Relaxed structures: ScRuFe2O6

One point defect at a time was put into ScRuFe2O6: O vacancy (site 2 of 2); Fe vacancy (3-fold site); Fe-on-Sc antisite. The perfect cell has 40 atoms. Its lattice was held, and the atoms relaxed.

A neutral O vacancy (site 2 of 2) in ScRuFe2O6 (R3), 40-atom cell, spin-polarized, relaxed in PBE (doubtful):
39
Lattice="-5.115 2.9531 -4.759 5.115 2.9531 -4.759 0 -5.9063 -4.759" pbc="T T T"
Ru -0.024 -0.012 -13.964
Sc 2.585 -1.441 -11.806
Sc -2.621 -1.472 -11.687
Sc -0.054 2.934 -11.696
Fe 0.014 -0.028 -11.048
O 1.768 -0.064 -10.276
O -0.947 -1.473 -10.211
O -0.797 1.53 -10.234
Ru -0.007 -2.969 -9.286
Ru -2.557 1.476 -9.181
Ru 2.55 1.502 -9.24
Fe 2.697 -1.555 -8.885
Fe -2.617 -1.363 -8.768
Fe -0.088 2.967 -8.791
O 3.293 0.104 -7.96
O -1.539 -2.846 -7.932
O 0.884 -1.737 -7.917
O -4.331 -1.629 -7.885
O 0.997 1.542 -7.908
O 0.729 4.55 -7.878
O 3.584 -2.96 -7.846
O -1.786 0.192 -7.781
O -1.79 2.794 -7.817
Sc 0.109 -0.104 -7.09
Fe 2.539 1.507 -6.352
Fe -0.021 -2.913 -6.3
Fe -2.631 1.47 -6.321
O -0.937 -4.419 -5.554
O 1.723 -3.048 -5.47
O -0.776 -1.279 -5.51
O -3.495 0.022 -5.48
O 1.606 0.003 -5.545
O 4.261 1.384 -5.492
O -3.377 2.983 -5.484
O 1.753 3.055 -5.539
Fe 0.095 -0.049 -4.098
O -1.715 -0.133 -3.216
O 0.728 1.56 -3.228
O 1.007 -1.482 -3.122

A neutral Fe vacancy (3-fold site) in ScRuFe2O6 (R3), 40-atom cell, spin-polarized, relaxed in PBE (doubtful):
{"group": "R3", "cell": {"a": 10.23, "c": 14.277}, "sites": [["Fe", "3a", 0, 0, 0.2768], ["Fe", "9b", 0.0049, 0.5044, 0.7747], ["Fe", "9b", 0.0119, 0.5089, 0.2855], ["O", "9b", 0.0048, 0.8128, 0.7116], ["O", "9b", 0.0053, 0.3448, 0.389], ["O", "9b", 0.0097, 0.1795, 0.2215], ["O", "9b", 0.0182, 0.6836, 0.2161], ["O", "9b", 0.1582, 0.1545, 0.3823], ["O", "9b", 0.1634, 0.0137, 0.901], ["O", "9b", 0.1641, 0.4839, 0.2206], ["O", "9b", 0.1706, 0.6753, 0.7202], ["Ru", "3a", 0, 0, 0.9831], ["Ru", "9b", 0.0018, 0.5005, 0.9779], ["Sc", "3a", 0, 0, 0.4836], ["Sc", "9b", 0.0259, 0.5103, 0.4881]]}

A neutral Fe-on-Sc antisite in ScRuFe2O6 (R3), 40-atom cell, spin-polarized, relaxed in PBE (doubtful):
{"group": "R3", "cell": {"a": 10.23, "c": 14.277}, "sites": [["Fe", "3a", 0, 0, 0.286], ["Fe", "3a", 0, 0, 0.4904], ["Fe", "3a", 0, 0, 0.7789], ["Fe", "9b", 0.0106, 0.5022, 0.2856], ["Fe", "9b", 0.1649, 0.8273, 0.1061], ["O", "9b", 0.0052, 0.8459, 0.3824], ["O", "9b", 0.0091, 0.3345, 0.7206], ["O", "9b", 0.0102, 0.8365, 0.7196], ["O", "9b", 0.0191, 0.1816, 0.2217], ["O", "9b", 0.0201, 0.6797, 0.2183], ["O", "9b", 0.1558, 0.0067, 0.8897], ["O", "9b", 0.1663, 0.6754, 0.7186], ["O", "9b", 0.1713, 0.4925, 0.2184], ["Ru", "3a", 0, 0, 0.9806], ["Ru", "9b", 0.169, 0.3399, 0.3114], ["Sc", "9b", 0.1663, 0.3345, 0.8238]]}
